Relaxed structures: Cd2ZnS3

One point defect at a time was put into Cd2ZnS3: S vacancy (site 3 of 6); Zn vacancy (site 2 of 2). The perfect cell has 36 atoms. Its lattice was held, and the atoms relaxed.

Cd2ZnS3 (Cm), relaxed in r2SCAN (our DFT code):
{"group": "Cm", "cell": {"a": 14.984, "b": 4.023, "c": 9.65, "beta": 105.65}, "sites": [["Cd", "2a", 0.1093, 0.5, 0.7284], ["Cd", "2a", 0.2215, 0, 0.4455], ["Cd", "2a", 0.2804, 0, 0.0484], ["Cd", "2a", 0.4485, 0.5, 0.386], ["S", "2a", 0.0059, 0, 0.6572], ["S", "2a", 0.0685, 0, 0.2442], ["S", "2a", 0.175, 0.5, 0.9962], ["S", "2a", 0.2435, 0.5, 0.6139], ["S", "2a", 0.3471, 0, 0.3168], ["S", "2a", 0.4098, 0, 0.9226], ["Zn", "2a", 0.0531, 0.5, 0.1054], ["Zn", "2a", 0.3913, 0.5, 0.7815]]}

Cd2ZnS3 (Cm), relaxed in PBEsol (our DFT code):
{"group": "Cm", "cell": {"a": 14.859, "b": 3.99, "c": 9.568, "beta": 105.68}, "sites": [["Cd", "2a", 0.1095, 0.5, 0.7281], ["Cd", "2a", 0.2215, 0, 0.4455], ["Cd", "2a", 0.2804, 0, 0.0483], ["Cd", "2a", 0.4486, 0.5, 0.386], ["S", "2a", 0.0061, 0, 0.6572], ["S", "2a", 0.0687, 0, 0.2447], ["S", "2a", 0.1751, 0.5, 0.9961], ["S", "2a", 0.2433, 0.5, 0.6133], ["S", "2a", 0.3472, 0, 0.3169], ["S", "2a", 0.4096, 0, 0.9226], ["Zn", "2a", 0.053, 0.5, 0.1058], ["Zn", "2a", 0.3912, 0.5, 0.7815]]}

Cd2ZnS3 (Cm), relaxed in BEEF-vdW (VASP):
{"group": "Cm", "cell": {"a": 15.223, "b": 4.087, "c": 9.805, "beta": 105.71}, "sites": [["Cd", "2a", 0.1094, 0.5, 0.7284], ["Cd", "2a", 0.222, 0, 0.4455], ["Cd", "2a", 0.2801, 0, 0.0485], ["Cd", "2a", 0.4484, 0.5, 0.3859], ["S", "2a", 0.006, 0, 0.6573], ["S", "2a", 0.0685, 0, 0.2445], ["S", "2a", 0.1748, 0.5, 0.996], ["S", "2a", 0.2435, 0.5, 0.6137], ["S", "2a", 0.3473, 0, 0.3168], ["S", "2a", 0.4096, 0, 0.9228], ["Zn", "2a", 0.053, 0.5, 0.1055], ["Zn", "2a", 0.3914, 0.5, 0.7812]]}

Cd2ZnS3 (Cm), relaxed in r2SCAN+D3(BJ) (our DFT code):
{"group": "Cm", "cell": {"a": 14.917, "b": 3.999, "c": 9.604, "beta": 105.71}, "sites": [["Cd", "2a", 0.1094, 0.5, 0.7284], ["Cd", "2a", 0.2214, 0, 0.4454], ["Cd", "2a", 0.2806, 0, 0.0478], ["Cd", "2a", 0.4487, 0.5, 0.386], ["S", "2a", 0.0057, 0, 0.6572], ["S", "2a", 0.0685, 0, 0.2441], ["S", "2a", 0.1749, 0.5, 0.9964], ["S", "2a", 0.2435, 0.5, 0.6141], ["S", "2a", 0.3469, 0, 0.3167], ["S", "2a", 0.4099, 0, 0.9226], ["Zn", "2a", 0.0531, 0.5, 0.1056], ["Zn", "2a", 0.3914, 0.5, 0.7816]]}

A neutral S vacancy (site 3 of 6) in Cd2ZnS3 (Cm), 36-atom cell, relaxed in r2SCAN (our DFT code):
35
Lattice="-7.492 -6.034 0.0312 7.492 -6.034 -0.0312 -2.5653 0 9.3032" pbc="T T T"
Cd 4.043 -8.045 0.513
Cd 4.069 -4.003 0.544
Cd -3.423 -6.054 0.575
Zn 0.517 -10.55 0.755
Zn 0.517 -5.54 0.755
Zn 0.509 -2.011 1.001
S -7.111 -6.123 2.408
S 0.381 -3.934 2.377
S -2.925 -9.893 3.017
S 4.146 -8.045 3.005
S -2.925 -6.198 3.017
Cd -1.082 -8.045 3.463
Cd 5.585 -6.062 3.583
Cd -1.907 -3.995 3.614
Cd 1.647 -8.045 3.855
Cd -5.16 -6.056 4.204
Cd 2.332 -4.001 4.173
S 2.076 -6.059 5.645
S -5.416 -3.998 5.676
S -5.393 -8.045 5.786
S -1.582 -8.045 6.124
S -1.612 -4.014 6.135
S -9.104 -6.043 6.167
Cd -0.206 -10.055 6.738
Cd -0.206 -6.036 6.738
Cd -0.224 -2.011 6.77
Zn 3.808 -6.08 7.195
Zn -3.684 -3.977 7.227
Zn -3.566 -8.045 7.283
S -3.756 -10.09 8.6
S -3.756 -6.001 8.6
S -3.771 -2.011 8.629
S -7.447 -8.045 9.303
S 0.043 -6.002 9.28
S -7.449 -4.054 9.311

A neutral S vacancy (site 3 of 6) in Cd2ZnS3 (Cm), 36-atom cell, relaxed in PBEsol (our DFT code):
35
Lattice="-7.4294 -5.9856 0.0322 7.4294 -5.9856 -0.0322 -2.5453 0 9.2237" pbc="T T T"
Cd 4.011 -7.981 0.511
Cd 4.033 -3.973 0.537
Cd -3.397 -6.003 0.57
Zn 0.509 -10.446 0.767
Zn 0.509 -5.516 0.767
Zn 0.501 -1.995 0.993
S -7.053 -6.075 2.4
S 0.376 -3.901 2.368
S -2.897 -9.806 2.992
S 4.107 -7.981 2.984
S -2.897 -6.155 2.992
Cd -1.073 -7.981 3.432
Cd 5.537 -6.011 3.549
Cd -1.893 -3.965 3.582
Cd 1.641 -7.981 3.831
Cd 2.31 -3.967 4.132
Cd -5.12 -6.009 4.164
S 2.055 -6.013 5.584
S -5.374 -3.963 5.616
S -5.351 -7.981 5.731
S -1.562 -7.981 6.058
S -9.026 -5.994 6.113
S -1.597 -3.982 6.081
Cd -0.203 -9.977 6.678
Cd -0.203 -5.985 6.678
Cd -0.222 -1.995 6.709
Zn 3.774 -6.027 7.138
Zn -3.537 -7.981 7.221
Zn -3.656 -3.949 7.17
S -3.732 -10.006 8.524
S -3.732 -5.956 8.524
S -3.745 -1.995 8.555
S -7.383 -7.981 9.222
S 0.046 -5.957 9.196
S -7.383 -4.019 9.228

A neutral S vacancy (site 3 of 6) in Cd2ZnS3 (Cm), 36-atom cell, relaxed in BEEF-vdW (VASP):
35
Lattice="-7.6116 -6.1312 0.0353 7.6116 -6.1312 -0.0353 -2.6106 0 9.4507" pbc="T T T"
Cd 4.115 -8.175 0.524
Cd -3.486 -6.15 0.59
Cd 4.126 -4.068 0.555
Zn 0.524 -10.73 0.757
Zn 0.524 -5.62 0.757
Zn 0.517 -2.044 1.014
S -7.222 -6.222 2.444
S 0.39 -3.997 2.409
S -2.981 -10.058 3.066
S -2.981 -6.291 3.066
S -3.384 -2.044 3.083
Cd -1.102 -8.175 3.504
Cd 5.676 -6.155 3.634
Cd -1.935 -4.064 3.669
Cd 1.681 -8.175 3.905
Cd -5.24 -6.153 4.289
Cd 2.372 -4.066 4.253
S 2.099 -6.156 5.736
S -5.512 -4.063 5.771
S -5.48 -8.175 5.886
S -1.61 -8.175 6.227
S -1.64 -4.078 6.231
S -9.251 -6.141 6.266
Cd -0.217 -10.216 6.851
Cd -0.217 -6.133 6.851
Cd -0.233 -2.044 6.876
Zn 3.863 -6.179 7.297
Zn -3.748 -4.04 7.332
Zn -3.617 -8.175 7.404
S -3.825 -10.257 8.741
S -3.825 -6.093 8.741
S -3.837 -2.044 8.761
S -7.569 -8.175 9.449
S 0.037 -6.102 9.429
S -7.574 -4.117 9.464

A neutral S vacancy (site 3 of 6) in Cd2ZnS3 (Cm), 36-atom cell, relaxed in r2SCAN+D3(BJ) (our DFT code):
35
Lattice="-7.4582 -5.9984 0.0346 7.4582 -5.9984 -0.0346 -2.558 0 9.2569" pbc="T T T"
Cd 4.038 -7.998 0.509
Cd 4.045 -3.985 0.531
Cd -3.413 -6.012 0.566
Zn 0.507 -10.46 0.776
Zn 0.507 -5.536 0.776
Zn 0.505 -1.999 1.002
S -7.08 -6.083 2.41
S 0.379 -3.914 2.375
S -2.913 -9.83 2.998
S 4.127 -7.998 2.993
S -2.913 -6.166 2.998
Cd -1.072 -7.998 3.409
Cd 5.562 -6.023 3.568
Cd -1.896 -3.974 3.602
Cd 1.642 -7.998 3.806
Cd -5.137 -6.019 4.186
Cd 2.321 -3.978 4.152
S 2.065 -6.035 5.609
S -5.393 -3.963 5.644
S -5.374 -7.998 5.761
S -1.585 -7.998 6.065
S -9.065 -6.002 6.145
S -1.607 -3.995 6.111
Cd -0.206 -9.986 6.702
Cd -0.206 -6.01 6.702
Cd -0.226 -1.999 6.735
Zn -3.55 -7.998 7.246
Zn 3.787 -6.042 7.161
Zn -3.671 -3.956 7.196
S -3.745 -10.025 8.559
S -3.745 -5.971 8.559
S -3.753 -1.999 8.589
S 0.032 -5.979 9.236
S -7.422 -7.998 9.262
S -7.427 -4.018 9.271

A neutral Zn vacancy (site 2 of 2) in Cd2ZnS3 (Cm), 36-atom cell, spin-polarized, relaxed in r2SCAN (our DFT code):
35
Lattice="-7.492 -6.034 0.0312 7.492 -6.034 -0.0312 -2.5653 0 9.3032" pbc="T T T"
S 2.519 -6.034 0.051
Cd 4.047 -7.968 0.403
Cd 4.047 -4.099 0.403
Cd -3.379 -6.034 0.45
Zn 0.539 -10.07 0.976
Zn 0.539 -1.998 0.976
S 0.415 -8.203 2.332
S -7.083 -6.034 2.299
S 0.415 -3.865 2.332
S -3.103 -10.054 2.946
S -3.103 -2.014 2.946
S -3.093 -6.034 2.955
Cd 5.726 -6.034 3.547
Cd -1.732 -8.048 3.58
Cd -1.732 -4.02 3.58
Cd 2.17 -8.041 4.12
Cd 2.17 -4.027 4.12
Cd -5.311 -6.034 4.162
S -5.412 -8.047 5.722
S 2.062 -6.034 5.702
S -5.412 -4.021 5.722
S -1.586 -8.035 6.111
S -9.081 -6.034 6.133
S -1.586 -4.033 6.111
Cd -0.227 -10.05 6.769
Cd -0.227 -2.018 6.769
Cd -0.224 -6.034 6.885
Zn 3.86 -6.034 7.235
Zn -3.626 -8.04 7.275
Zn -3.626 -4.028 7.275
S -3.801 -6.034 8.469
S -3.714 -10.064 8.581
S -3.714 -2.004 8.581
S -7.408 -8.048 9.285
S -7.408 -4.02 9.285

A neutral Zn vacancy (site 2 of 2) in Cd2ZnS3 (Cm), 36-atom cell, spin-polarized, relaxed in PBEsol (our DFT code) (doubtful):
35
Lattice="-7.4294 -5.9856 0.0322 7.4294 -5.9856 -0.0322 -2.5453 0 9.2237" pbc="T T T"
S 2.471 -5.986 0.056
Cd 4.01 -7.893 0.394
Cd -3.338 -5.986 0.443
Cd 4.01 -4.078 0.394
Zn 0.526 -9.975 0.995
Zn 0.526 -1.996 0.995
S 0.418 -8.065 2.267
S -7.028 -5.986 2.291
S 0.418 -3.906 2.267
S -3.083 -9.967 2.921
S -3.063 -5.986 2.935
S -3.083 -2.004 2.921
Cd -1.689 -7.986 3.537
Cd 5.669 -5.986 3.517
Cd -1.689 -3.985 3.537
Cd 2.13 -7.984 4.068
Cd -5.267 -5.986 4.129
Cd 2.13 -3.987 4.068
S 2.046 -5.986 5.636
S -5.374 -7.985 5.671
S -5.374 -3.986 5.671
S -1.573 -7.966 6.057
S -9.003 -5.986 6.084
S -1.573 -4.005 6.057
Cd -0.226 -9.966 6.716
Cd -0.226 -2.005 6.716
Cd -0.206 -5.986 6.82
Zn -3.604 -7.963 7.226
Zn 3.822 -5.986 7.175
Zn -3.604 -4.009 7.226
S -3.739 -5.986 8.439
S -3.688 -9.98 8.513
S -3.688 -1.991 8.513
S -7.346 -7.985 9.215
S -7.346 -3.986 9.215

A neutral Zn vacancy (site 2 of 2) in Cd2ZnS3 (Cm), 36-atom cell, spin-polarized, relaxed in BEEF-vdW (VASP):
35
Lattice="-7.6116 -6.1312 0.0353 7.6116 -6.1312 -0.0353 -2.6106 0 9.4507" pbc="T T T"
S 2.559 -6.131 0.043
Cd 4.11 -8.093 0.406
Cd 4.11 -4.169 0.406
Cd -3.434 -6.131 0.457
Zn 0.547 -10.229 0.999
Zn 0.547 -2.033 0.999
S -7.202 -6.131 2.345
S 0.42 -8.321 2.362
S 0.42 -3.941 2.362
S -3.154 -10.215 2.994
S -3.138 -6.131 3.003
S -3.154 -2.047 2.994
Cd -1.758 -8.18 3.635
Cd 5.808 -6.131 3.602
Cd -1.758 -4.082 3.635
Cd 2.204 -8.174 4.181
Cd -5.389 -6.131 4.229
Cd 2.204 -4.088 4.181
S -5.506 -8.175 5.813
S 2.095 -6.131 5.785
S -5.506 -4.087 5.813
S -1.615 -8.166 6.209
S -9.229 -6.131 6.236
S -1.615 -4.097 6.209
Cd -0.236 -10.213 6.879
Cd -0.236 -2.049 6.879
Cd -0.228 -6.131 6.987
Zn 3.917 -6.131 7.346
Zn -3.688 -8.165 7.39
Zn -3.688 -4.097 7.39
S -3.86 -6.131 8.615
S -3.778 -10.225 8.719
S -3.778 -2.037 8.719
S -7.533 -8.177 9.436
S -7.533 -4.085 9.436

A neutral Zn vacancy (site 2 of 2) in Cd2ZnS3 (Cm), 36-atom cell, spin-polarized, relaxed in r2SCAN+D3(BJ) (our DFT code):
35
Lattice="-7.4582 -5.9984 0.0346 7.4582 -5.9984 -0.0346 -2.558 0 9.2569" pbc="T T T"
S 2.485 -5.998 0.072
Cd 4.027 -7.919 0.399
Cd -3.344 -5.998 0.446
Cd 4.027 -4.077 0.399
Zn 0.532 -10.003 0.973
Zn 0.532 -1.994 0.973
S 0.416 -8.11 2.285
S -7.055 -5.998 2.289
S 0.416 -3.886 2.285
S -3.091 -9.988 2.937
S -3.088 -5.998 2.944
S -3.091 -2.008 2.937
Cd 5.699 -5.998 3.526
Cd -1.711 -7.992 3.554
Cd -1.711 -4.004 3.554
Cd 2.147 -7.993 4.088
Cd -5.295 -5.998 4.146
Cd 2.147 -4.004 4.088
S -5.391 -8.003 5.698
S 2.043 -5.998 5.673
S -5.391 -3.994 5.698
S -1.584 -7.986 6.077
S -9.046 -5.998 6.107
S -1.584 -4.011 6.077
Cd -0.227 -9.99 6.735
Cd -0.227 -2.007 6.735
Cd -0.227 -5.998 6.863
Zn -3.612 -7.988 7.247
Zn 3.835 -5.998 7.195
Zn -3.612 -4.009 7.247
S -3.707 -10.006 8.54
S -3.751 -5.998 8.457
S -3.707 -1.991 8.54
S -7.379 -7.996 9.245
S -7.379 -4 9.245
